Relaxed structures: WMoSe4

One point defect at a time was put into a sheet of WMoSe4: W vacancy; Mo vacancy. The perfect cell has 36 atoms. Its lattice was held, and the atoms relaxed.

A neutral W vacancy in a sheet of WMoSe4, 36-atom cell, spin-polarized, relaxed in PBEsol:
35
Lattice="-5.664 9.8091 0 -5.664 -9.8091 0 0 0 16.3587" pbc="T T F"
Se -7.556 -6.518 6.502
Se -4.737 -4.909 6.511
Se -7.569 -3.233 6.518
Se -4.695 -1.639 6.508
Se -7.526 0 6.536
Se -1.874 0 6.505
Se -4.695 1.639 6.508
Se -7.569 3.233 6.518
Se -4.737 4.909 6.511
Se -7.556 6.518 6.502
Se -10.384 -1.572 6.568
Se -10.384 1.572 6.568
W -3.801 -6.556 8.179
Mo -6.626 -4.887 8.179
W -3.764 -3.281 8.179
Mo -0.976 -1.653 8.179
Mo -6.581 -1.611 8.179
W -3.754 0 8.179
Mo -6.581 1.611 8.179
Mo -0.976 1.653 8.179
W -3.764 3.281 8.179
Mo -6.626 4.887 8.179
W -3.801 6.556 8.179
Se -4.737 -4.909 9.847
Se -7.569 -3.233 9.84
Se -10.384 -1.572 9.791
Se -7.526 0 9.823
Se -10.384 1.572 9.791
Se -7.569 3.233 9.84
Se -4.737 4.909 9.847
Se -7.556 -6.518 9.857
Se -4.695 -1.639 9.851
Se -1.874 0 9.854
Se -4.695 1.639 9.851
Se -7.556 6.518 9.857

A neutral Mo vacancy in a sheet of WMoSe4, 36-atom cell, spin-polarized, relaxed in PBEsol:
35
Lattice="-5.664 9.8091 0 -5.664 -9.8091 0 0 0 16.3587" pbc="T T F"
Se -7.543 -6.552 6.503
Se -4.725 -4.892 6.509
Se -7.567 -3.299 6.499
Se -1.902 -3.24 6.499
Se -4.737 -1.616 6.517
Se -7.528 -0.008 6.549
Se -1.879 0.013 6.503
Se -10.347 1.635 6.523
Se -7.528 3.278 6.549
Se -4.737 4.886 6.517
Se -4.725 8.161 6.509
Se -4.759 1.635 6.554
Mo -6.596 -8.174 8.179
Mo -6.62 -4.916 8.179
W -3.778 -3.257 8.179
Mo -6.643 -1.676 8.179
Mo -0.956 -1.624 8.179
W -9.417 -0.029 8.179
W -3.753 0.002 8.179
W -9.417 3.298 8.179
W -3.753 3.267 8.179
Mo -6.643 4.946 8.179
W -3.778 6.526 8.179
Se -4.725 -4.892 9.849
Se -4.737 -1.616 9.842
Se -7.528 -0.008 9.81
Se -10.347 1.635 9.836
Se -4.759 1.635 9.805
Se -7.528 3.278 9.81
Se -4.737 4.886 9.842
Se -4.725 8.161 9.849
Se -7.543 -6.552 9.855
Se -7.567 -3.299 9.86
Se -1.902 -3.24 9.86
Se -1.879 0.013 9.855
